Relaxed structures: RuCuAl4

One point defect at a time was put into strained RuCuAl4: Cu vacancy; Al-on-Cu antisite. The perfect cell has 24 atoms. Its lattice was held, and the atoms relaxed.

RuCuAl4 (P4/mmm), under +0.75% of biaxial strain in the (001) plane, relaxed in PBEsol (VASP):
{"group": "P4/mmm", "cell": {"a": 4.138, "c": 5.731}, "sites": [["Al", "4i", 0, 0.5, 0.2516], ["Cu", "1c", 0.5, 0.5, 0], ["Ru", "1b", 0, 0, 0.5]]}

A neutral Cu vacancy in RuCuAl4 (P4/mmm), under +0.75% of biaxial strain in the (001) plane, 24-atom cell, relaxed in PBEsol (VASP):
{"group": "I4/mmm", "cell": {"a": 8.277, "c": 11.462}, "sites": [["Al", "16n", 0, 0.2488, 0.1255], ["Al", "16n", 0, 0.2512, 0.3734], ["Cu", "2a", 0, 0, 0], ["Cu", "4c", 0, 0.5, 0], ["Ru", "8f", 0.25, 0.25, 0.25]]}

A neutral Al-on-Cu antisite in RuCuAl4 (P4/mmm), under +0.75% of biaxial strain in the (001) plane, 24-atom cell, relaxed in PBEsol (VASP):
{"group": "I4/mmm", "cell": {"a": 8.277, "c": 11.462}, "sites": [["Al", "2b", 0, 0, 0.5], ["Al", "16n", 0, 0.2479, 0.1248], ["Al", "16n", 0, 0.2618, 0.3696], ["Cu", "2a", 0, 0, 0], ["Cu", "4c", 0, 0.5, 0], ["Ru", "8f", 0.25, 0.25, 0.25]]}
